Relaxed structures: NaFeAs

Biaxial strain was applied to NaFeAs in the (001) plane. Positive strain is tensile. Indices refer to the conventional cell of the ordered crystal (P4/nmm). The atoms and the rest of the lattice relaxed, so that the only stress is the imposed one.

NaFeAs (P4/nmm), -1% biaxial strain in the (001) plane, spin-polarized, relaxed in PBE (VASP):
{"group": "P4/nmm", "origin": 2, "cell": {"a": 3.915, "c": 7.048}, "sites": [["As", "2c", 0.25, 0.25, 0.8064], ["Fe", "2a", 0.25, 0.75, 0], ["Na", "2c", 0.25, 0.25, 0.3498]]}

NaFeAs (P4/nmm), -2% biaxial strain in the (001) plane, spin-polarized, relaxed in PBE (VASP):
{"group": "P4/nmm", "origin": 2, "cell": {"a": 3.875, "c": 7.119}, "sites": [["As", "2c", 0.25, 0.25, 0.8059], ["Fe", "2a", 0.25, 0.75, 0], ["Na", "2c", 0.25, 0.25, 0.3506]]}

NaFeAs (P4/nmm), -3% biaxial strain in the (001) plane, spin-polarized, relaxed in PBE (VASP):
{"group": "P4/nmm", "origin": 2, "cell": {"a": 3.836, "c": 7.196}, "sites": [["As", "2c", 0.25, 0.25, 0.8056], ["Fe", "2a", 0.25, 0.75, 0], ["Na", "2c", 0.25, 0.25, 0.3514]]}

NaFeAs (P4/nmm), -3% biaxial strain in the (001) plane, other dimensions held, spin-polarized, relaxed in PBE (VASP):
{"group": "P4/nmm", "origin": 2, "cell": {"a": 3.836, "c": 6.979}, "sites": [["As", "2c", 0.25, 0.25, 0.8019], ["Fe", "2a", 0.25, 0.75, 0], ["Na", "2c", 0.25, 0.25, 0.3541]]}
